Relaxed structures: SnSi4C5

In SnSi4C5, every Sn atom was replaced by Ge or Pb. Each began in the structure of SnSi4C5, and the atoms and the lattice relaxed within its symmetry.

SnSi4C5 (I-4), relaxed in PBE+D3(BJ) (GPAW):
{"group": "I-4", "cell": {"a": 7.081, "c": 4.495}, "sites": [["C", "2d", 0, 0.5, 0.75], ["C", "8g", 0.1114, 0.7822, 0.2198], ["Si", "8g", 0.0987, 0.3051, 0.0026], ["Sn", "2b", 0, 0, 0.5]]}

SnSi4C5 (I-4), relaxed in LDA (CP2K):
{"group": "I-4", "cell": {"a": 7.015, "c": 4.449}, "sites": [["C", "2d", 0, 0.5, 0.75], ["C", "8g", 0.1108, 0.7832, 0.2216], ["Si", "8g", 0.0986, 0.3049, 0.0027], ["Sn", "2b", 0, 0, 0.5]]}

GeSi4C5 (I-4), relaxed in PBE+D3(BJ) (GPAW):
{"group": "I-4", "cell": {"a": 6.961, "c": 4.404}, "sites": [["C", "2d", 0, 0.5, 0.75], ["C", "8g", 0.1044, 0.7932, 0.2388], ["Ge", "2b", 0, 0, 0.5], ["Si", "8g", 0.0994, 0.3019, 0.0007]]}

GeSi4C5 (I-4), relaxed in LDA (CP2K):
{"group": "I-4", "cell": {"a": 6.888, "c": 4.358}, "sites": [["C", "2d", 0, 0.5, 0.75], ["C", "8g", 0.1037, 0.7944, 0.2407], ["Ge", "2b", 0, 0, 0.5], ["Si", "8g", 0.0995, 0.3016, 0.0008]]}

PbSi4C5 (I-4), relaxed in PBE+D3(BJ) (GPAW):
{"group": "I-4", "cell": {"a": 7.132, "c": 4.536}, "sites": [["C", "2d", 0, 0.5, 0.75], ["C", "8g", 0.1149, 0.7764, 0.2104], ["Pb", "2b", 0, 0, 0.5], ["Si", "8g", 0.0985, 0.3065, 0.0031]]}

PbSi4C5 (I-4), relaxed in LDA (CP2K):
{"group": "I-4", "cell": {"a": 7.057, "c": 4.483}, "sites": [["C", "2d", 0, 0.5, 0.75], ["C", "8g", 0.1137, 0.7785, 0.2139], ["Pb", "2b", 0, 0, 0.5], ["Si", "8g", 0.0984, 0.306, 0.0032]]}

GeSi4C5 (I-4), held on the lattice of SnSi4C5, relaxed in PBEsol (VASP):
{"group": "I-4", "cell": {"a": 7.081, "c": 4.495}, "sites": [["C", "2d", 0, 0.5, 0.75], ["C", "8g", 0.104, 0.7937, 0.2398], ["Ge", "2b", 0, 0, 0.5], ["Si", "8g", 0.0994, 0.3017, 0.0008]]}

GeSi4C5 (I-4), held on the lattice of SnSi4C5, relaxed in PBE+D3(BJ) (GPAW):
{"group": "I-4", "cell": {"a": 7.081, "c": 4.495}, "sites": [["C", "2d", 0, 0.5, 0.75], ["C", "8g", 0.1043, 0.7931, 0.2388], ["Ge", "2b", 0, 0, 0.5], ["Si", "8g", 0.0994, 0.3018, 0.0008]]}

GeSi4C5 (I-4), held on the lattice of SnSi4C5, relaxed in LDA (CP2K):
{"group": "I-4", "cell": {"a": 7.015, "c": 4.449}, "sites": [["C", "2d", 0, 0.5, 0.75], ["C", "8g", 0.1037, 0.7942, 0.2405], ["Ge", "2b", 0, 0, 0.5], ["Si", "8g", 0.0995, 0.3015, 0.0009]]}
